Relaxed structures: AgHg2BSe4

In AgHg2BSe4, one Hg atom in 8 (site 1 of 2) was replaced by Ga, Sb or Bi. All runs used one cell of 32 atoms, in which the atoms and the lattice relaxed.

AgHg2BSe4 (I-4), relaxed in r2SCAN+rVV10+SOC:
{"group": "I-4", "cell": {"a": 5.763, "c": 11.365}, "sites": [["Ag", "2a", 0, 0, 0], ["B", "2c", 0, 0.5, 0.25], ["Hg", "2b", 0, 0, 0.5], ["Hg", "2d", 0, 0.5, 0.75], ["Se", "8g", 0.2006, 0.7086, 0.1417]]}

Ga substituting for Hg (site 1 of 2) in AgHg2BSe4 (I-4), 1 in 8, relaxed in r2SCAN:
{"group": "I-4", "cell": {"a": 8.373, "c": 21.853}, "sites": [["Ag", "4e", 0, 0, 0.2581], ["Ag", "4f", 0, 0.5, 0.5044], ["B", "8g", 0.2383, 0.7517, 0.1211], ["Ga", "2a", 0, 0, 0], ["Hg", "2b", 0, 0, 0.5], ["Hg", "2c", 0, 0.5, 0.25], ["Hg", "2d", 0, 0.5, 0.75], ["Hg", "8g", 0.239, 0.7506, 0.3702], ["Se", "8g", 0.0429, 0.2357, 0.9344], ["Se", "8g", 0.0466, 0.759, 0.1809], ["Se", "8g", 0.05, 0.2585, 0.4316], ["Se", "8g", 0.0562, 0.7451, 0.6751]]}

Ga substituting for Hg (site 1 of 2) in AgHg2BSe4 (I-4), 1 in 8, relaxed in PBEsol:
{"group": "I-4", "cell": {"a": 8.284, "c": 21.716}, "sites": [["Ag", "4e", 0, 0, 0.2574], ["Ag", "4f", 0, 0.5, 0.5034], ["B", "8g", 0.2395, 0.7519, 0.1218], ["Ga", "2a", 0, 0, 0], ["Hg", "2b", 0, 0, 0.5], ["Hg", "2c", 0, 0.5, 0.25], ["Hg", "2d", 0, 0.5, 0.75], ["Hg", "8g", 0.2406, 0.7498, 0.3712], ["Se", "8g", 0.0417, 0.2392, 0.934], ["Se", "8g", 0.0461, 0.7602, 0.1814], ["Se", "8g", 0.049, 0.2589, 0.4316], ["Se", "8g", 0.0541, 0.7471, 0.6758]]}

Sb substituting for Hg (site 1 of 2) in AgHg2BSe4 (I-4), 1 in 8, relaxed in r2SCAN:
{"group": "I-4", "cell": {"a": 8.37, "c": 22.561}, "sites": [["Ag", "4e", 0, 0, 0.248], ["Ag", "4f", 0, 0.5, 0.0007], ["B", "8g", 0.248, 0.7517, 0.6258], ["Hg", "2b", 0, 0, 0.5], ["Hg", "2c", 0, 0.5, 0.25], ["Hg", "2d", 0, 0.5, 0.75], ["Hg", "8g", 0.2344, 0.7515, 0.3698], ["Sb", "2a", 0, 0, 0], ["Se", "8g", 0.0438, 0.2622, 0.925], ["Se", "8g", 0.0504, 0.7561, 0.681], ["Se", "8g", 0.0506, 0.7527, 0.1795], ["Se", "8g", 0.0526, 0.253, 0.43]]}

Sb substituting for Hg (site 1 of 2) in AgHg2BSe4 (I-4), 1 in 8, relaxed in PBEsol:
{"group": "I-4", "cell": {"a": 8.276, "c": 22.394}, "sites": [["Ag", "4e", 0, 0, 0.2481], ["Ag", "4f", 0, 0.5, 0.0011], ["B", "8g", 0.2472, 0.7524, 0.6261], ["Hg", "2b", 0, 0, 0.5], ["Hg", "2c", 0, 0.5, 0.25], ["Hg", "2d", 0, 0.5, 0.75], ["Hg", "8g", 0.238, 0.7502, 0.371], ["Sb", "2a", 0, 0, 0], ["Se", "8g", 0.0437, 0.2648, 0.9252], ["Se", "8g", 0.0478, 0.7575, 0.6813], ["Se", "8g", 0.0497, 0.7539, 0.1799], ["Se", "8g", 0.0502, 0.2539, 0.43]]}

Bi substituting for Hg (site 1 of 2) in AgHg2BSe4 (I-4), 1 in 8, relaxed in r2SCAN:
{"group": "I-4", "cell": {"a": 8.383, "c": 22.568}, "sites": [["Ag", "4e", 0, 0, 0.2469], ["Ag", "4f", 0, 0.5, 0.0019], ["B", "8g", 0.2467, 0.7518, 0.626], ["Bi", "2a", 0, 0, 0], ["Hg", "2b", 0, 0, 0.5], ["Hg", "2c", 0, 0.5, 0.25], ["Hg", "2d", 0, 0.5, 0.75], ["Hg", "8g", 0.234, 0.7525, 0.3691], ["Se", "8g", 0.0439, 0.2664, 0.9242], ["Se", "8g", 0.0506, 0.7572, 0.6818], ["Se", "8g", 0.051, 0.7521, 0.1792], ["Se", "8g", 0.0527, 0.2521, 0.4298]]}

Bi substituting for Hg (site 1 of 2) in AgHg2BSe4 (I-4), 1 in 8, relaxed in PBEsol:
{"group": "I-4", "cell": {"a": 8.293, "c": 22.39}, "sites": [["Ag", "4e", 0, 0, 0.2471], ["Ag", "4f", 0, 0.5, 0.0023], ["B", "8g", 0.246, 0.7524, 0.6264], ["Bi", "2a", 0, 0, 0], ["Hg", "2b", 0, 0, 0.5], ["Hg", "2c", 0, 0.5, 0.25], ["Hg", "2d", 0, 0.5, 0.75], ["Hg", "8g", 0.2371, 0.7509, 0.3705], ["Se", "8g", 0.0437, 0.2692, 0.9244], ["Se", "8g", 0.0479, 0.7584, 0.682], ["Se", "8g", 0.0504, 0.7535, 0.1797], ["Se", "8g", 0.0509, 0.253, 0.4298]]}

Bi substituting for Hg (site 1 of 2) in AgHg2BSe4 (I-4), 1 in 8, relaxed in r2SCAN+rVV10+SOC:
{"group": "I-4", "cell": {"a": 8.253, "c": 22.745}, "sites": [["Ag", "4e", 0, 0, 0.2451], ["Ag", "4f", 0, 0.5, 0.0024], ["B", "8g", 0.2442, 0.7527, 0.6271], ["Bi", "2a", 0, 0, 0], ["Hg", "2b", 0, 0, 0.5], ["Hg", "2c", 0, 0.5, 0.25], ["Hg", "2d", 0, 0.5, 0.75], ["Hg", "8g", 0.2383, 0.7523, 0.3712], ["Se", "8g", 0.0436, 0.2698, 0.923], ["Se", "8g", 0.0464, 0.7593, 0.6826], ["Se", "8g", 0.0491, 0.7503, 0.1789], ["Se", "8g", 0.05, 0.251, 0.4292]]}
